Relaxed structures: TiFePb2O6

In TiFePb2O6, every Ti atom was replaced by Zr or Hf. Each began in the structure of TiFePb2O6, and the atoms and the lattice relaxed within its symmetry.

TiFePb2O6 (Fm-3m), spin-polarized, unstable to distortion according to a learned potential, relaxed in PBEsol (VASP) (doubtful):
{"group": "Fm-3m", "cell": {"a": 7.687}, "sites": [["Fe", "4a", 0, 0, 0], ["O", "24e", 0, 0, 0.2446], ["Pb", "8c", 0.25, 0.25, 0.25], ["Ti", "4b", 0, 0, 0.5]]}

ZrFePb2O6 (Fm-3m), spin-polarized, unstable to distortion according to a learned potential, relaxed in r2SCAN (VASP):
{"group": "Fm-3m", "cell": {"a": 7.952}, "sites": [["Fe", "4b", 0, 0, 0.5], ["O", "24e", 0, 0, 0.2615], ["Pb", "8c", 0.25, 0.25, 0.25], ["Zr", "4a", 0, 0, 0]]}

ZrFePb2O6 (Fm-3m), spin-polarized, unstable to distortion according to a learned potential, relaxed in PBEsol (VASP) (doubtful):
{"group": "Fm-3m", "cell": {"a": 7.881}, "sites": [["Fe", "4b", 0, 0, 0.5], ["O", "24e", 0, 0, 0.263], ["Pb", "8c", 0.25, 0.25, 0.25], ["Zr", "4a", 0, 0, 0]]}

HfFePb2O6 (Fm-3m), spin-polarized, unstable to distortion according to a learned potential, relaxed in PBEsol (VASP) (doubtful):
{"group": "Fm-3m", "cell": {"a": 7.85}, "sites": [["Fe", "4a", 0, 0, 0], ["Hf", "4b", 0, 0, 0.5], ["O", "24e", 0, 0, 0.2384], ["Pb", "8c", 0.25, 0.25, 0.25]]}

ZrFePb2O6 (Fm-3m), held on the lattice of TiFePb2O6, spin-polarized, relaxed in r2SCAN (VASP):
{"group": "Fm-3m", "cell": {"a": 7.812}, "sites": [["Fe", "4a", 0, 0, 0], ["O", "24e", 0, 0, 0.2371], ["Pb", "8c", 0.25, 0.25, 0.25], ["Zr", "4b", 0, 0, 0.5]]}

ZrFePb2O6 (Fm-3m), held on the lattice of TiFePb2O6, spin-polarized, relaxed in PBEsol (VASP):
{"group": "Fm-3m", "cell": {"a": 7.687}, "sites": [["Fe", "4b", 0, 0, 0.5], ["O", "24e", 0, 0, 0.2633], ["Pb", "8c", 0.25, 0.25, 0.25], ["Zr", "4a", 0, 0, 0]]}
